Relaxed structures: LuOs2

The amount of Ta in LuOs2 was varied, by putting it in place of one Lu atom in cells of 36 and 12 atoms. In each cell the atoms and the lattice relaxed.

LuOs2 (P63/mmc), relaxed in PBEsol (VASP):
{"group": "P6_3/mmc", "cell": {"a": 5.213, "c": 8.683}, "sites": [["Lu", "4f", "1/3", "2/3", 0.0656], ["Os", "2a", 0, 0, 0], ["Os", "6h", 0.1721, 0.3442, 0.75]]}

Ta substituting for Lu in LuOs2 (P63/mmc), 8.33% Ta, relaxed in PBEsol (VASP):
{"group": "P31m", "cell": {"a": 9.016, "c": 8.647}, "sites": [["Lu", "1a", 0, 0, 0.9406], ["Lu", "2b", "1/3", "2/3", 0.5646], ["Lu", "2b", "1/3", "2/3", 0.9334], ["Lu", "3c", 0, 0.3319, 0.4345], ["Lu", "3c", 0, 0.3325, 0.0654], ["Os", "3c", 0, 0.4927, 0.7485], ["Os", "3c", 0, 0.666, 0.9991], ["Os", "3c", 0, 0.674, 0.4991], ["Os", "3c", 0, 0.8393, 0.2533], ["Os", "6d", 0.16, 0.3292, 0.748], ["Os", "6d", 0.1717, 0.6661, 0.2498], ["Ta", "1a", 0, 0, 0.5771]]}

Ta substituting for Lu in LuOs2 (P63/mmc), 25% Ta, relaxed in PBEsol (VASP):
12
Lattice="5.1843 0 0 -2.5921 4.4897 0 0 0 8.5827" pbc="T T T"
Os 0 0 0.018
Lu 0 2.993 0.534
Os 1.338 0.773 2.196
Os 3.846 0.773 2.196
Os 2.592 2.944 2.196
Ta 0 2.993 3.638
Os 0 0 4.313
Lu 2.592 1.497 4.852
Os 0 1.551 6.409
Os -1.249 3.714 6.409
Os 1.249 3.714 6.409
Lu 2.592 1.497 8.034

Ta substituting for Lu in LuOs2 (P63/mmc), 25% Ta, relaxed in r2SCAN (VASP):
12
Lattice="5.202 0 0 -2.601 4.505 0 0 0 8.6639" pbc="T T T"
Os 0 0 0.024
Lu 0 3.003 0.541
Os 1.343 0.775 2.22
Os 3.859 0.775 2.22
Os 2.601 2.954 2.22
Ta 0 3.003 3.657
Os 0 0 4.358
Lu 2.601 1.502 4.897
Os 0 1.556 6.469
Os -1.253 3.727 6.469
Os 1.253 3.727 6.469
Lu 2.601 1.502 8.106
